Magnetic moments of Dy4Co3Ga16 (P4/mmm)

The starting structure is Materials Project mp-1191222.

Method
VASP relaxed the atoms and the lattice in PBE, with PBE PAW potentials (Co, Ga_d, Dy_3), a 520 eV cutoff, Gaussian smearing of 0.1 eV and 5×5×3 k-points along the computed cell's own vectors. The spins are collinear and spin–orbit coupling is left out, so no moment has an orbital part. An atom's moment is the part within a sphere round it, so the atoms' moments needn't add up to the cell's.

Computing times, on virtual CPUs of a shared Intel Xeon server
Method | k-points | Work | Runs | Total CPU time
PBE (VASP) | 5×5×3 | 1 cell of 23 atoms, relaxed | 4 | 5.5 h
A total includes any relaxation, mostly from another method's geometry, and further runs for band edges, spin states, other properties or references, whose cells and meshes can differ.

The 4f electrons of Dy are frozen in the core, as in Dy³⁺, so no computed moment includes theirs. By Hund's rules the free ion has 10 μB, from spin and orbit together, and a crystal's field can lower that. The PBE formation energy is against the pure elements, each relaxed by the same method, and has no fitted corrections. In a test on known compounds, such values lay typically 0.05 eV per atom from measured enthalpies, and over 0.18 in one case of ten. It doesn't show whether the crystal is stable against other compounds.

Results
Property | Method and value
Net spin moment of the 23-atom cell, without the 4f electrons of Dy | PBE gives 0.00 μB
Formation energy | PBE gives −0.510 eV/atom
Volume | PBE gives 17.54 Å³ per atom

In PBE the state given has no atom with a moment of 0.1 μB or more, and no gap or one of under 0.1 eV. Its spins started with sizes of 2.5 μB on Co. The crystal was first relaxed from a start with parallel spins, and two other patterns of signs were then tried at that geometry. Both ended with much the same moments as the first. An order that wasn't tried may lie lower. The relaxation kept the symmetry of the atoms and their starting spins. Any distortions of under 0.02 Å were then averaged out.

Structure
The crystal is tetragonal (P4/mmm). Its 23-atom cell in POSCAR format:
Dy4Co3Ga16
1.0
6.0258 0 0
0 6.0258 0
0 0 11.113
Co Ga Dy
3 16 4
Direct
0.5 0 0.5
0 0.5 0.5
0 0 0
0.2494 0.2494 0.6154
0.7506 0.7506 0.6154
0.7506 0.2494 0.6154
0.2494 0.7506 0.6154
0.7506 0.7506 0.3846
0.2494 0.2494 0.3846
0.2494 0.7506 0.3846
0.7506 0.2494 0.3846
0.2804 0.2804 0
0.7196 0.7196 0
0.7196 0.2804 0
0.2804 0.7196 0
0.5 0.5 0.8054
0.5 0.5 0.1946
0 0 0.7822
0 0 0.2178
0.5 0 0.8046
0 0.5 0.8046
0.5 0 0.1954
0 0.5 0.1954

Spin moments in μB, without the 4f electrons of Dy, in the same order of atoms:
PBE: 0.00 0.00 0.00 0.00 0.00 0.00 0.00 0.00 0.00 0.00 0.00 0.00 0.00 0.00 0.00 0.00 0.00 0.00 0.00 0.00 0.00 0.00 0.00